Relaxed structures: Mo5Cr3N8

One point defect at a time was put into Mo5Cr3N8: Mo vacancy (site 3 of 4); Mo vacancy (site 4 of 4). The perfect cell has 32 atoms. Its lattice was held, and the atoms relaxed.

A neutral Mo vacancy (site 3 of 4) in Mo5Cr3N8 (Pmm2), 32-atom cell, relaxed in r2SCAN:
{"group": "Amm2", "cell": {"a": 10.96, "b": 5.613, "c": 9.689}, "sites": [["Cr", "2b", 0.5, 0, 0.0006], ["Cr", "2b", 0.5, 0, 0.4998], ["Cr", "8f", 0.2502, 0.2436, 0.7613], ["Mo", "2a", 0, 0, 0.5007], ["Mo", "4c", 0.2416, 0, 0.9933], ["Mo", "4c", 0.2533, 0, 0.4912], ["Mo", "4d", 0, 0.2498, 0.247], ["Mo", "4e", 0.5, 0.249, 0.2482], ["N", "4c", 0.1229, 0, 0.3303], ["N", "4c", 0.1296, 0, 0.8298], ["N", "4c", 0.3761, 0, 0.6654], ["N", "4c", 0.3782, 0, 0.1654], ["N", "8f", 0.1324, 0.2485, 0.587], ["N", "8f", 0.3826, 0.2487, 0.9166]]}

A neutral Mo vacancy (site 3 of 4) in Mo5Cr3N8 (Pmm2), 32-atom cell, relaxed in PBEsol:
{"group": "Amm2", "cell": {"a": 10.914, "b": 5.573, "c": 9.626}, "sites": [["Cr", "2b", 0.5, 0, 0.0002], ["Cr", "2b", 0.5, 0, 0.5001], ["Cr", "8f", 0.2505, 0.2398, 0.7559], ["Mo", "2a", 0, 0, 0.5005], ["Mo", "4c", 0.2429, 0, 0.9971], ["Mo", "4c", 0.2533, 0, 0.4948], ["Mo", "4d", 0, 0.249, 0.7483], ["Mo", "4e", 0.5, 0.2488, 0.2486], ["N", "4c", 0.1238, 0, 0.3305], ["N", "4c", 0.1304, 0, 0.8301], ["N", "4c", 0.3764, 0, 0.6657], ["N", "4c", 0.3777, 0, 0.1655], ["N", "8f", 0.1298, 0.2493, 0.5872], ["N", "8f", 0.3818, 0.2489, 0.9168]]}

A neutral Mo vacancy (site 4 of 4) in Mo5Cr3N8 (Pmm2), 32-atom cell, spin-polarized, relaxed in r2SCAN:
31
Lattice="-2.8066 0 -4.8445 2.8066 0 -4.8445 0 -10.9604 0" pbc="T T T"
N -0.019 -9.604 -8.084
N 0.003 -1.308 -8.067
Mo -1.403 -10.936 -7.258
Cr 1.403 -5.77 -7.259
Mo 1.403 -10.86 -7.242
Mo -1.403 -8.159 -7.235
N -0.031 -6.804 -6.476
N -0.006 -4.159 -6.458
N -1.403 -9.568 -5.608
N 1.403 -9.592 -5.6
N -1.403 -1.364 -5.618
N 1.403 -1.348 -5.625
Cr -2.799 -8.179 -4.851
Cr -0.008 -8.179 -4.851
Mo -2.794 -5.489 -4.853
Mo -0.012 -5.489 -4.853
Cr -0.005 -2.78 -4.866
Mo 0.014 -10.944 -4.835
Mo 2.792 -10.944 -4.835
N -1.403 -6.851 -4.087
N 1.403 -6.857 -4.065
N -1.403 -4.072 -4.088
N 1.403 -4.128 -4.05
N 0.019 -9.604 -3.24
N -0.003 -1.308 -3.223
Cr 1.403 -5.483 -2.424
Mo -1.403 -2.819 -2.425
Mo 1.403 -2.782 -2.422
N 0.031 -6.804 -1.632
N 0.006 -4.159 -1.614
Cr 0.005 -2.78 -0.022

A neutral Mo vacancy (site 4 of 4) in Mo5Cr3N8 (Pmm2), 32-atom cell, spin-polarized, relaxed in PBEsol:
31
Lattice="-2.7867 0 -4.8128 2.7867 0 -4.8128 0 -10.9137 0" pbc="T T T"
N -0.012 -9.531 -8.04
N 0.008 -1.333 -8.03
Mo 1.393 -10.811 -7.21
Mo -1.393 -8.122 -7.163
Cr -1.393 -5.472 -7.204
N -0.008 -6.765 -6.461
N -0.002 -4.162 -6.418
N -1.393 -9.512 -5.581
N 1.393 -9.523 -5.576
N -1.393 -1.38 -5.586
N 1.393 -1.381 -5.587
Cr -2.72 -8.157 -4.851
Cr -0.067 -8.157 -4.851
Mo 0.017 -10.894 -4.803
Mo 2.769 -10.894 -4.803
Mo -0.007 -5.483 -4.826
Cr -2.75 -2.743 -4.756
Cr -0.037 -2.743 -4.756
N -1.393 -6.808 -4.037
N 1.393 -6.842 -4.025
N -1.393 -4.149 -4.012
N 1.393 -4.128 -4.018
N 0.012 -9.531 -3.228
N -0.008 -1.333 -3.217
Mo 1.393 -10.891 -2.412
Cr -1.393 -5.592 -2.436
Mo -1.393 -2.792 -2.412
Mo 1.393 -2.779 -2.425
N 0.008 -6.765 -1.648
N 0.002 -4.162 -1.605
Mo 0.007 -5.483 -0.013
